Crystal record: Mg3Hf2ZrO9 (Cmmm)

This crystal was modelled from Ba3Hf2ZrO9 (Cmmm; itself made from BaHfO3 by substitution) by replacing Ba by Mg.

How was it computed?
The geometry is from HSE06 (our DFT code, 420 eV cutoff) under symmetry constraints. Single-point runs followed with the hybrid HISS+SOC (our DFT code). Values from r2SCAN (our DFT code) follow a separate relaxation.

Computing times, on virtual CPUs of a shared AMD EPYC server
Method | k-points | One run
HSE06 (our DFT code) | 6×6×7 | 91 s on 8 CPUs
HSE06 (VASP) | 3×3×4 | not given
r2SCAN (our DFT code) | 6×6×7 | 1.7 min on 1 CPU
SCAN (VASP) | 6×6×7 | not given
HISS+SOC (our DFT code) | 3×3×4 | 3.9 min on 6 CPUs
One run is the wall time to compute the 15-atom cell from scratch, at fixed geometry with those k-points, plus any analysis of its bands, orbitals and charges, which differs between methods. Semilocal runs correct the energies, forces and stresses of HSE06 (VASP) for a coarse k-mesh, and a single run's time leaves them out.

A machine-learned potential finds that this structure, once disturbed, distorts and gains at least 399 meV per atom. HISS is a doubly range-separated hybrid on PBE, with exact exchange only at middle range.

Where are the atoms?
data_Mg3Hf2ZrO9
_symmetry_space_group_name_H-M 'Cmmm'
_symmetry_Int_Tables_number 65
_cell_length_a 5.684
_cell_length_b 18.133
_cell_length_c 3.968
_cell_angle_alpha 90
_cell_angle_beta 90
_cell_angle_gamma 90
loop_
_atom_site_label
_atom_site_fract_x
_atom_site_fract_y
_atom_site_fract_z
O1 0 0.3184 0.5
O2 0.2671 0.0783 0
O3 0 0 0.5
O4 0.25 0.25 0
Zr1 0 0 0
Mg1 0 0.5 0.5
Mg2 0 0.212 0.5
Hf1 0 0.3418 0

What is known of its stability?
At 0 K, PBEsol in our DFT code finds it unstable, with imaginary vibration at the zone centre (down to 284i cm⁻¹).

What does the calculation predict?
Method | Band gap (eV) | Formation energy (eV/atom) | Volume per atom (Å³) | Harmonic-mean electron mass (m_e)
HSE06 | 2.40 | −2.704 | 13.63 | n/a
r2SCAN | 1.59 | −2.856 | 13.66 | 0.352
HISS+SOC | 3.27 | n/a | n/a | n/a

In HSE06 the gap is nearly direct; the conduction edge is mainly Mg s and O s. AK13 in the program VASP disagrees on the harmonic-mean electron mass, giving 0.505 m_e. Local-orbital PBEsol in the program CP2K disagrees on the band gap, giving 0.77 eV.